Crystal record: FeNi4 (I4/m)

The starting structure is a calculated one from the Alexandria database (agm003195018).

VASP relaxed the cell in PBEsol, with PBE PAW potentials (Fe, Ni), a 450 eV cutoff, Gaussian smearing of 0.1 eV. That geometry also served for r2SCAN (VASP) and TASK (VASP). A copy was also relaxed with the machine-learned potential MACE-MPA-0.

Computing times, on virtual CPUs of a shared AMD EPYC server
Method | k-points | One run
PBEsol (VASP) | 13×13×13 | not given
r2SCAN (VASP) | 13×13×13 | not given
TASK (VASP) | 13×13×13 | not given
MACE-MPA-0 | n/a | under 1 s on 1 CPU
PBEsol+DMFT (w2dynamics) | 12×12×12 | 10 min on 8 CPUs
One run is the wall time to compute the 5-atom cell from scratch, at fixed geometry with those k-points, plus any analysis of its bands, orbitals and charges, which differs between methods. DMFT's k-points and times are for primitive cells, which can have fewer atoms, and one run covers its bands and all the iterations of its loop.

TASK is a meta-GGA for band gaps, whose exchange depends strongly on the kinetic energy density, with LDA correlation. The density of states is a broadened average over interpolated bands, and can be 20% or more from the value at the Fermi level itself. Bulk FeNi4 was computed with parallel spins. At its relaxed geometry under PBEsol, the lower of two antiparallel starts ends about 30 meV per magnetic atom higher, and no other order was tried.

Formation energy (eV/atom): PBEsol gives −0.042, MACE-MPA-0 gives −0.061
Spin moment per atom (μB): PBEsol gives 1.01, r2SCAN gives 1.14, TASK gives 1.17
Volume per atom (Å³): PBEsol gives 10.54, MACE-MPA-0 gives 11.12
Bulk modulus (GPa): MACE-MPA-0 gives 202
Density of states within 0.4 eV of E_F (states/eV per atom): PBEsol gives 1.17, r2SCAN gives 0.93, TASK gives 0.92

It has no band gap in PBEsol, and the states at the Fermi level are mainly Ni d. Dynamical mean-field theory (PBEsol+DMFT in w2dynamics; U = 6.6 eV and J = 0.82 eV on Fe d; U = 8.5 eV and J = 0.93 eV on Ni d) describes the paramagnet at 600 K. Such results depend on U and J. The paramagnet is a bad metal, in which d electrons of Fe scatter too strongly to form quasiparticles, so it has no mass enhancement. It has unscreened d moments of up to 2.4 μB.

A sample of this composition has been made, with a cell that fits Fm-3m (quoted by Paradezhenko et al., 2021).

At 0 K, MACE-MPA-0 finds no imaginary vibration in a supercell of 40 atoms.

The crystal is tetragonal (I4/m). Its primitive cell in POSCAR format:
FeNi4
1.0
-2.7511 2.7511 1.74
2.7511 -2.7511 1.74
2.7511 2.7511 -1.74
Fe Ni
1 4
Direct
0 0 0
0.1995 0.3995 0.599
0.8005 0.6005 0.401
0.6005 0.1995 0.8001
0.3995 0.8005 0.1999